La2AsBi (R-3m)

The starting structure is a calculated one from the Alexandria database (agm001960691).

Our DFT code relaxed the cell in r2SCAN, with our DFT code's soft PAW datasets, plane waves to 500 eV, Gaussian smearing of 0.1 eV. A copy was also relaxed with PBEsol (our DFT code) and the machine-learned potential PET-OMat-S.

Computing times, on virtual CPUs of a shared Intel Xeon server
Method | k-points | One run
r2SCAN (our DFT code) | 10×10×10 | 68 s on 2 CPUs
r2SCAN (VASP) | 10×10×10 | not given
PBEsol (our DFT code) | 10×10×10 | 74 s on 2 CPUs
r2SCAN+SOC (our DFT code) | 10×10×10 | 2.3 min on 2 CPUs
HSE06 (our DFT code) | 10×10×10 | 2.3 min on 12 CPUs
PET-OMat-S | n/a | under 1 s on 1 CPU
One run is the wall time to compute the 4-atom cell from scratch, at fixed geometry with those k-points, plus any analysis of its bands, orbitals and charges, which differs between methods.

The Fermi velocity is from interpolated bands, which at times puts it 10 to 20% too low. The density of states is a broadened average over interpolated bands, and can be 20% or more from the value at the Fermi level itself.

The crystal is trigonal (R-3m). Its primitive cell in POSCAR format:
La2AsBi
1.0
2.2644 -3.9221 0
-2.2644 -3.9221 0
0 2.6147 -7.4707
As La Bi
1 2 1
Direct
0.5 0.5 0.5
0.7562 0.7562 0.2687
0.2438 0.2438 0.7313
0 0 0

Property | r2SCAN | PBEsol | PET-OMat-S
Formation energy (eV/atom) | −1.556 | −1.281 | −1.277
Volume per atom (Å³) | 33.17 | 31.67 | 33.11
Bulk modulus (GPa) | n/a | 61 | 53
Density of states at E_F (states/eV per atom) | 0.09 | 0.18 | n/a
Shear modulus (GPa) | n/a | 33 | 29
Debye temperature from elasticity (K) | n/a | 223 | 208
Highest phonon at Γ (cm⁻¹) | n/a | 143 | 134
Mean Fermi velocity (10⁵ m/s) | n/a | 4.6 | n/a

It has no band gap in r2SCAN, and the states at the Fermi level are mainly La d and Bi p. It has none in HSE06 either.

At 0 K, PBEsol finds no imaginary vibration at the zone centre.